Relaxed structures from a DFT study of H on O's site in HfO2 (P21/c); threefold O site, H relaxed off the site

They can include metastable forms, forms that only their symmetry keeps from distorting, and reference structures, such as a clean host or a free molecule. Many lattices were held, and may come from another functional.

A supercell with the defect (1 H, 24 Hf and 47 O atoms, charge -1), relaxed in r2SCAN:
72
Lattice="5.95 -5.1583 -5.2013 5.95 5.1583 -5.2013 9.3195 0 5.1823" pbc="T T T"
Hf 12.758 0.213 -8.862
O 11.216 1.336 -7.943
O 11.725 -1.4 -7.729
H 13.74 1.192 -7.238
O 8.475 0.895 -6.993
Hf 10.275 -0.181 -6.697
Hf 15.25 -0.217 -6.706
Hf 7.3 -2.791 -6.286
Hf 12.343 2.26 -6.259
Hf 7.277 2.355 -6.278
O 9.003 -1.698 -6.015
O 14.075 -1.734 -6.02
O 8.945 3.487 -5.961
O 15.864 1.254 -5.33
O 10.635 1.298 -5.236
O 11.295 -1.321 -5.091
O 6.206 -1.244 -5.102
O 16.383 -1.246 -5.104
O 6.186 3.933 -5.088
O 8.023 -3.472 -4.442
O 13.101 1.747 -4.387
O 7.955 1.76 -4.353
Hf 9.71 -2.363 -4.138
Hf 14.817 -2.367 -4.135
Hf 9.704 2.808 -4.097
Hf 14.815 2.803 -4.139
Hf 11.924 0.211 -3.764
Hf 6.827 0.202 -3.679
Hf 17.057 0.216 -3.675
O 13.654 -0.855 -3.453
O 8.543 -0.864 -3.415
O 18.755 -0.861 -3.426
O 8.511 4.352 -3.327
O 10.365 -3.834 -2.721
O 5.258 1.298 -2.721
O 10.356 1.334 -2.7
O 15.467 1.328 -2.73
O 5.744 -1.346 -2.497
O 10.859 -1.329 -2.512
O 15.955 -1.326 -2.514
O 10.832 3.841 -2.48
O 12.663 -4.298 -1.804
O 7.567 0.832 -1.786
O 2.504 0.873 -1.817
O 12.675 0.868 -1.839
Hf 14.379 -0.208 -1.56
Hf 4.213 -0.239 -1.519
Hf 9.291 -0.238 -1.53
Hf 11.494 -2.791 -1.103
Hf 6.404 2.339 -1.09
Hf 11.499 2.342 -1.102
O 8.15 -1.754 -0.823
O 13.21 -1.705 -0.84
O 13.21 3.439 -0.83
O 15.009 -3.891 -0.136
O 4.842 1.227 -0.116
O 9.93 1.242 -0.12
O 15.014 1.249 -0.142
O 5.335 -1.263 0.112
O 10.445 -1.25 0.097
O 12.238 -3.439 0.775
O 7.153 1.706 0.802
O 12.237 1.703 0.777
Hf 13.969 -2.351 1.05
Hf 13.951 2.789 1.061
Hf 5.976 0.212 1.504
Hf 11.067 0.212 1.508
O 7.69 -0.858 1.786
O 12.759 -0.888 1.783
O 9.504 1.328 2.476
O 9.995 -1.329 2.701
Hf 8.433 -0.209 3.672

A supercell with the defect (1 H, 48 Hf and 95 O atoms, charge -1), relaxed in r2SCAN:
144
Lattice="-4.2297 10.3166 -5.1886 -4.2297 -10.3166 -5.1886 -6.8102 0 10.3962" pbc="T T T"
Hf -7.598 0.21 -8.838
O -8.636 -1.403 -7.706
H -6.606 1.202 -7.231
O -6.832 -4.316 -6.973
Hf -10.088 -0.186 -6.679
Hf -8.01 -2.822 -6.262
Hf -8.004 2.267 -6.247
O -6.287 -1.744 -5.998
O -6.258 3.406 -6.005
O -4.492 -9.059 -5.302
O -4.479 -3.916 -5.295
O -4.502 1.251 -5.305
O -4.472 6.406 -5.3
O -9.698 1.285 -5.226
O -9.057 -1.315 -5.068
O -7.265 -3.455 -4.37
O -7.259 1.748 -4.365
O -7.278 6.883 -4.368
Hf -5.531 -7.507 -4.109
Hf -10.638 -2.357 -4.106
Hf -5.558 -2.374 -4.106
Hf -5.548 2.805 -4.112
Hf -5.552 7.942 -4.104
Hf -8.438 -4.952 -3.657
Hf -3.351 -4.956 -3.661
Hf -8.426 0.212 -3.732
Hf -3.345 0.214 -3.67
Hf -8.439 5.366 -3.673
Hf -3.343 5.37 -3.673
O -6.728 -6.022 -3.396
O -11.816 -0.863 -3.386
O -6.705 -0.855 -3.42
O -6.718 4.308 -3.401
O -4.904 -8.98 -2.727
O -10.003 -3.833 -2.688
O -4.91 -3.83 -2.697
O -9.999 1.329 -2.678
O -4.904 1.329 -2.703
O -4.918 6.455 -2.702
O -4.431 -6.494 -2.491
O -9.505 -1.329 -2.477
O -4.411 -1.33 -2.482
O -9.503 3.831 -2.472
O -4.41 3.824 -2.482
O -7.699 -4.298 -1.772
O -2.615 -4.314 -1.772
O -12.781 0.858 -1.785
O -7.688 0.863 -1.801
O -2.609 0.85 -1.78
O -7.699 6.008 -1.773
Hf -5.97 -5.389 -1.506
Hf -11.06 -0.209 -1.511
Hf -5.983 -0.208 -1.517
Hf -5.983 4.935 -1.509
Hf -8.864 -2.793 -1.07
Hf -3.777 -2.793 -1.074
Hf -8.86 2.352 -1.078
Hf -3.772 2.361 -1.07
Hf -8.834 7.536 -1.069
O -7.161 -6.859 -0.789
O -12.249 -1.698 -0.769
O -7.146 -1.715 -0.805
O -2.048 -1.734 -0.818
O -7.144 3.428 -0.801
O -2.05 3.439 -0.817
O -7.121 8.603 -0.804
O -10.444 -3.89 -0.09
O -5.344 -3.908 -0.105
O -10.423 1.249 -0.094
O -5.335 1.246 -0.104
O -10.427 6.415 -0.098
O -5.344 6.381 -0.096
O -9.945 -6.392 0.118
O -4.841 -6.409 0.109
O -4.838 -1.251 0.118
O -9.941 -1.246 0.135
O -9.936 3.908 0.122
O -4.842 3.895 0.118
O -8.159 -8.567 0.838
O -13.226 -3.415 0.844
O -8.13 -3.427 0.822
O -13.196 1.691 0.778
O -8.121 1.711 0.818
O -3.031 1.73 0.812
O -8.128 6.879 0.821
Hf -6.405 -7.518 1.098
Hf -6.402 -2.361 1.087
Hf -11.512 -2.346 1.107
Hf -11.509 2.788 1.085
Hf -6.403 2.786 1.09
Hf -9.296 -4.936 1.528
Hf -9.293 0.221 1.534
Hf -4.164 0.214 1.541
Hf -9.297 5.372 1.526
O -7.582 -5.991 1.802
O -7.582 -0.864 1.801
O -2.458 -0.852 1.782
O -12.667 4.298 1.798
O -7.576 4.299 1.794
O -12.696 -0.818 1.866
O -10.861 -3.818 2.503
O -5.767 -3.824 2.492
O -10.853 1.333 2.501
O -5.762 1.321 2.495
O -10.859 6.488 2.499
O -10.362 -6.487 2.711
O -10.395 -1.317 2.737
O -5.269 -1.328 2.714
O -10.361 3.83 2.717
O -5.279 3.823 2.715
O -10.366 8.986 2.72
O -8.565 -4.295 3.428
O -8.556 0.856 3.422
O -3.432 0.872 3.411
O -8.558 6.022 3.425
Hf -11.922 -5.378 3.687
Hf -6.839 -5.365 3.685
Hf -11.943 -0.215 3.71
Hf -6.834 -0.217 3.684
Hf -11.938 4.926 3.696
Hf -6.838 4.946 3.687
Hf -9.72 -7.964 4.121
Hf -9.729 -2.795 4.137
Hf -9.73 2.366 4.12
Hf -4.614 2.35 4.117
Hf -9.727 7.527 4.128
O -8.005 -6.876 4.385
O -8.013 -1.72 4.395
O -8.008 3.432 4.384
O -6.206 1.25 5.086
O -10.778 -6.409 5.307
O -10.803 -1.245 5.316
O -5.706 -1.248 5.308
O -10.775 3.91 5.319
O -10.793 9.081 5.315
O -8.995 -3.433 6.027
O -8.998 1.725 6.016
Hf -7.269 -2.367 6.283
Hf -7.266 2.794 6.274
Hf -5.063 0.22 6.713
O -8.435 -0.854 6.987
O -8.427 4.307 6.978
O -6.634 1.327 7.686
Hf -7.699 -0.214 8.884

A supercell with the defect (1 H, 24 Hf and 47 O atoms, charge -1), relaxed in HSE06:
72
Lattice="5.9533 -5.1465 -5.1997 5.9533 5.1465 -5.1997 9.3196 0 5.1751" pbc="T T T"
Hf 12.763 0.219 -8.839
O 11.207 1.334 -7.944
O 11.713 -1.404 -7.731
O 8.482 0.901 -6.999
Hf 10.281 -0.18 -6.698
Hf 15.246 -0.217 -6.701
Hf 7.306 -2.787 -6.282
Hf 12.352 2.252 -6.27
Hf 7.281 2.352 -6.272
O 8.999 -1.682 -6.001
O 14.079 -1.73 -6.009
O 8.94 3.49 -5.947
O 15.87 1.254 -5.334
O 10.659 1.296 -5.238
O 11.291 -1.316 -5.087
O 6.199 -1.242 -5.099
O 16.378 -1.244 -5.104
O 6.179 3.925 -5.082
O 8.041 -3.485 -4.467
O 7.967 1.744 -4.364
O 13.115 1.727 -4.403
Hf 9.706 -2.361 -4.14
Hf 14.819 -2.365 -4.137
Hf 9.704 2.801 -4.098
Hf 14.815 2.797 -4.14
Hf 11.931 0.211 -3.762
Hf 6.829 0.201 -3.677
Hf 17.062 0.215 -3.673
O 8.537 -0.875 -3.404
O 13.649 -0.867 -3.442
O 18.748 -0.871 -3.418
O 8.506 4.335 -3.313
O 10.373 -3.829 -2.722
O 5.266 1.29 -2.722
O 10.366 1.329 -2.705
O 15.476 1.324 -2.734
O 5.736 -1.34 -2.498
O 10.852 -1.325 -2.511
O 15.948 -1.323 -2.516
O 10.821 3.833 -2.478
H 7.803 -3.881 -2.094
O 12.683 0.876 -1.856
O 12.672 -4.276 -1.819
O 7.575 0.841 -1.799
O 2.515 0.884 -1.834
Hf 14.38 -0.208 -1.565
Hf 4.211 -0.239 -1.521
Hf 9.289 -0.237 -1.534
Hf 11.495 -2.786 -1.105
Hf 6.406 2.334 -1.089
Hf 11.501 2.337 -1.104
O 8.144 -1.737 -0.811
O 13.201 -1.688 -0.833
O 13.203 3.442 -0.823
O 15.018 -3.876 -0.141
O 4.853 1.226 -0.121
O 9.939 1.24 -0.124
O 15.025 1.248 -0.148
O 5.322 -1.26 0.116
O 10.436 -1.25 0.096
O 12.242 -3.442 0.758
O 7.159 1.69 0.789
O 12.245 1.686 0.757
Hf 13.966 -2.347 1.04
Hf 13.95 2.783 1.053
Hf 5.976 0.21 1.504
Hf 11.071 0.21 1.504
O 7.682 -0.868 1.796
O 12.751 -0.899 1.79
O 9.512 1.322 2.47
O 9.987 -1.323 2.699
Hf 8.431 -0.207 3.669

A supercell with the defect (1 H, 24 Hf and 47 O atoms, charge -1), relaxed in PBEsol:
72
Lattice="5.9388 -5.1564 -5.1834 5.9388 5.1564 -5.1834 9.2859 0 5.1461" pbc="T T T"
Hf 12.723 0.219 -8.84
O 11.189 1.339 -7.905
O 11.71 -1.388 -7.709
H 13.683 1.137 -7.185
O 8.451 0.878 -6.958
Hf 10.245 -0.189 -6.679
Hf 15.223 -0.225 -6.696
Hf 7.274 -2.796 -6.26
Hf 7.255 2.348 -6.257
Hf 12.295 2.271 -6.238
O 8.99 -1.713 -6.013
O 14.035 -1.731 -6.016
O 8.937 3.467 -5.963
O 15.823 1.248 -5.312
O 10.602 1.288 -5.217
O 11.282 -1.315 -5.092
O 6.202 -1.241 -5.095
O 16.346 -1.247 -5.108
O 6.179 3.93 -5.082
O 7.994 -3.448 -4.406
O 13.065 1.746 -4.384
O 7.93 1.776 -4.333
Hf 9.694 -2.354 -4.132
Hf 14.78 -2.358 -4.132
Hf 9.686 2.815 -4.095
Hf 14.779 2.804 -4.143
Hf 11.881 0.216 -3.751
Hf 6.806 0.212 -3.669
Hf 17.003 0.224 -3.681
O 13.622 -0.841 -3.462
O 8.526 -0.846 -3.424
O 18.712 -0.843 -3.447
O 8.495 4.361 -3.337
O 10.325 -3.827 -2.709
O 5.239 1.308 -2.703
O 10.321 1.336 -2.693
O 15.417 1.329 -2.728
O 5.737 -1.341 -2.496
O 10.836 -1.329 -2.523
O 15.919 -1.327 -2.53
O 10.811 3.837 -2.492
O 12.618 -4.312 -1.797
O 7.542 0.822 -1.776
O 2.485 0.856 -1.793
O 12.633 0.855 -1.833
Hf 14.344 -0.215 -1.57
Hf 4.204 -0.237 -1.52
Hf 9.268 -0.243 -1.537
Hf 11.455 -2.795 -1.109
Hf 6.379 2.334 -1.09
Hf 11.46 2.337 -1.108
O 8.128 -1.773 -0.851
O 13.18 -1.721 -0.865
O 13.177 3.423 -0.854
O 14.955 -3.895 -0.141
O 4.813 1.227 -0.109
O 9.893 1.241 -0.125
O 14.963 1.246 -0.15
O 5.335 -1.258 0.088
O 10.416 -1.247 0.072
O 12.196 -3.419 0.773
O 7.125 1.717 0.8
O 12.19 1.721 0.776
Hf 13.934 -2.342 1.029
Hf 13.912 2.795 1.037
Hf 5.948 0.219 1.492
Hf 11.023 0.217 1.488
O 12.724 -0.867 1.744
O 7.664 -0.851 1.756
O 9.463 1.331 2.462
O 9.966 -1.33 2.665
Hf 8.406 -0.216 3.639
